Relaxed structures: MgInAlO4

A uniaxial stress strained MgInAlO4 along [0001]. Positive strain is tensile. Indices refer to the conventional cell of the ordered crystal (R3m). The atoms and the rest of the lattice relaxed, so that the only stress is the imposed one.

MgInAlO4 (R3m), relaxed in r2SCAN (VASP):
{"group": "R3m", "cell": {"a": 3.28, "c": 25.105}, "sites": [["Al", "3a", 0, 0, 0.2119], ["In", "3a", 0, 0, 0.9966], ["Mg", "3a", 0, 0, 0.785], ["O", "3a", 0, 0, 0.1379], ["O", "3a", 0, 0, 0.2856], ["O", "3a", 0, 0, 0.706], ["O", "3a", 0, 0, 0.877]]}

MgInAlO4 (R3m), relaxed in MS0 (VASP):
{"group": "R3m", "cell": {"a": 3.283, "c": 25.146}, "sites": [["Al", "3a", 0, 0, 0.7881], ["In", "3a", 0, 0, 0.0034], ["Mg", "3a", 0, 0, 0.215], ["O", "3a", 0, 0, 0.1231], ["O", "3a", 0, 0, 0.294], ["O", "3a", 0, 0, 0.7144], ["O", "3a", 0, 0, 0.8621]]}

MgInAlO4 (R3m), +1% uniaxial strain along [0001], relaxed in r2SCAN (VASP):
{"group": "R3m", "cell": {"a": 3.271, "c": 25.355}, "sites": [["Al", "3a", 0, 0, 0.788], ["In", "3a", 0, 0, 0.0036], ["Mg", "3a", 0, 0, 0.2154], ["O", "3a", 0, 0, 0.1228], ["O", "3a", 0, 0, 0.2939], ["O", "3a", 0, 0, 0.7145], ["O", "3a", 0, 0, 0.8617]]}

MgInAlO4 (R3m), +1% uniaxial strain along [0001], relaxed in MS0 (VASP):
{"group": "R3m", "cell": {"a": 3.274, "c": 25.397}, "sites": [["Al", "3a", 0, 0, 0.2119], ["In", "3a", 0, 0, 0.9964], ["Mg", "3a", 0, 0, 0.7846], ["O", "3a", 0, 0, 0.1383], ["O", "3a", 0, 0, 0.2855], ["O", "3a", 0, 0, 0.7061], ["O", "3a", 0, 0, 0.8771]]}

MgInAlO4 (R3m), +2% uniaxial strain along [0001], relaxed in r2SCAN (VASP):
{"group": "R3m", "cell": {"a": 3.262, "c": 25.606}, "sites": [["Al", "3a", 0, 0, 0.212], ["In", "3a", 0, 0, 0.9962], ["Mg", "3a", 0, 0, 0.7843], ["O", "3a", 0, 0, 0.1387], ["O", "3a", 0, 0, 0.2853], ["O", "3a", 0, 0, 0.7061], ["O", "3a", 0, 0, 0.8774]]}

MgInAlO4 (R3m), +2% uniaxial strain along [0001], relaxed in PBEsol (VASP):
{"group": "R3m", "cell": {"a": 3.266, "c": 25.675}, "sites": [["Al", "3a", 0, 0, 0.7879], ["In", "3a", 0, 0, 0.0039], ["Mg", "3a", 0, 0, 0.2158], ["O", "3a", 0, 0, 0.1225], ["O", "3a", 0, 0, 0.2941], ["O", "3a", 0, 0, 0.7145], ["O", "3a", 0, 0, 0.8613]]}

MgInAlO4 (R3m), +2% uniaxial strain along [0001], relaxed in MS0 (VASP):
{"group": "R3m", "cell": {"a": 3.264, "c": 25.648}, "sites": [["Al", "3a", 0, 0, 0.788], ["In", "3a", 0, 0, 0.0039], ["Mg", "3a", 0, 0, 0.2157], ["O", "3a", 0, 0, 0.1226], ["O", "3a", 0, 0, 0.2939], ["O", "3a", 0, 0, 0.7147], ["O", "3a", 0, 0, 0.8613]]}

MgInAlO4 (R3m), +3% uniaxial strain along [0001], relaxed in r2SCAN (VASP):
{"group": "R3m", "cell": {"a": 3.253, "c": 25.857}, "sites": [["Al", "3a", 0, 0, 0.7879], ["In", "3a", 0, 0, 0.004], ["Mg", "3a", 0, 0, 0.216], ["O", "3a", 0, 0, 0.1224], ["O", "3a", 0, 0, 0.2939], ["O", "3a", 0, 0, 0.7148], ["O", "3a", 0, 0, 0.861]]}

MgInAlO4 (R3m), +3% uniaxial strain along [0001], relaxed in PBEsol (VASP):
{"group": "R3m", "cell": {"a": 3.257, "c": 25.927}, "sites": [["Al", "3a", 0, 0, 0.2121], ["In", "3a", 0, 0, 0.996], ["Mg", "3a", 0, 0, 0.7838], ["O", "3a", 0, 0, 0.1391], ["O", "3a", 0, 0, 0.2854], ["O", "3a", 0, 0, 0.7059], ["O", "3a", 0, 0, 0.8777]]}

MgInAlO4 (R3m), +3% uniaxial strain along [0001], relaxed in MS0 (VASP):
{"group": "R3m", "cell": {"a": 3.255, "c": 25.9}, "sites": [["Al", "3a", 0, 0, 0.2121], ["In", "3a", 0, 0, 0.996], ["Mg", "3a", 0, 0, 0.784], ["O", "3a", 0, 0, 0.1391], ["O", "3a", 0, 0, 0.2852], ["O", "3a", 0, 0, 0.7061], ["O", "3a", 0, 0, 0.8776]]}

MgInAlO4 (R3m), +3% uniaxial strain along [0001], other dimensions held, relaxed in r2SCAN (VASP):
{"group": "R3m", "cell": {"a": 3.28, "c": 25.857}, "sites": [["Al", "3a", 0, 0, 0.2121], ["In", "3a", 0, 0, 0.996], ["Mg", "3a", 0, 0, 0.7843], ["O", "3a", 0, 0, 0.139], ["O", "3a", 0, 0, 0.2853], ["O", "3a", 0, 0, 0.7058], ["O", "3a", 0, 0, 0.8775]]}

MgInAlO4 (R3m), +3% uniaxial strain along [0001], other dimensions held, relaxed in PBEsol (VASP):
{"group": "R3m", "cell": {"a": 3.285, "c": 25.927}, "sites": [["Al", "3a", 0, 0, 0.7878], ["In", "3a", 0, 0, 0.0041], ["Mg", "3a", 0, 0, 0.2159], ["O", "3a", 0, 0, 0.1224], ["O", "3a", 0, 0, 0.2944], ["O", "3a", 0, 0, 0.7145], ["O", "3a", 0, 0, 0.8609]]}

MgInAlO4 (R3m), +3% uniaxial strain along [0001], other dimensions held, relaxed in MS0 (VASP):
{"group": "R3m", "cell": {"a": 3.283, "c": 25.9}, "sites": [["Al", "3a", 0, 0, 0.2121], ["In", "3a", 0, 0, 0.9959], ["Mg", "3a", 0, 0, 0.7843], ["O", "3a", 0, 0, 0.1391], ["O", "3a", 0, 0, 0.2853], ["O", "3a", 0, 0, 0.7058], ["O", "3a", 0, 0, 0.8775]]}
